WSn2PtS8 (P2/m)

This crystal was modelled from TaSn2PtS8 (P2/m; itself made from SnS2 by substitution) by replacing Ta by W.

Method
We optimised the atoms and lattice with plane-wave r2SCAN+rVV10 in VASP, keeping the symmetry. We then ran the hybrid HSE06 (VASP) on the result.

Computing times, on virtual CPUs of a shared Intel Xeon server
Method | k-points | One run
r2SCAN+rVV10 (VASP) | 5×9×3 | 3 min on 12 CPUs
SCAN+rVV10 (VASP) | 5×9×3 | 4.7 min on 4 CPUs
TPSS (VASP) | 5×9×3 | 6.1 min on 2 CPUs
HSE06 (VASP) | 6×10×4 | 85 min on 16 CPUs
One run is the wall time to compute the 12-atom cell from scratch, at fixed geometry with those k-points, plus any analysis of its bands, orbitals and charges, which differs between methods. HSE06 (VASP) takes its exact exchange from every second k-point along each axis.

A machine-learned potential finds that this structure, once disturbed, distorts and gains at least 34 meV per atom. The formation energy's elemental references include the S8 molecule. HSE06 tends to make a metal's bands too wide and its moments too large, so a GGA is often nearer to measurement. The density of states is a broadened average over interpolated bands, and can be 20% or more from the value at the Fermi level itself.

Structure
Monoclinic, P2/m (No. 10), with a = 6.264 Å, b = 3.545 Å, c = 11.343 Å, β = 90.5°
S 2n (0.828, 1/2, 0.1097), 2n (0.165, 1/2, 0.3687), 2m (0.330, 0, 0.1145), 2m (0.335, 0, 0.6321)
Sn 1c (0, 0, 1/2), 1h (1/2, 1/2, 1/2)
W 1e (1/2, 1/2, 0)
Pt 1a (0, 0, 0)

Properties
Property | r2SCAN+rVV10 | HSE06
Formation energy (eV/atom) | −0.497 | n/a
Volume per atom (Å³) | 20.99 | n/a
Density of states within 0.4 eV of E_F (states/eV per atom) | 0.22 | 0.16

It has no band gap in r2SCAN+rVV10, and the states at the Fermi level are mainly W d and S p. It has none in HSE06 either.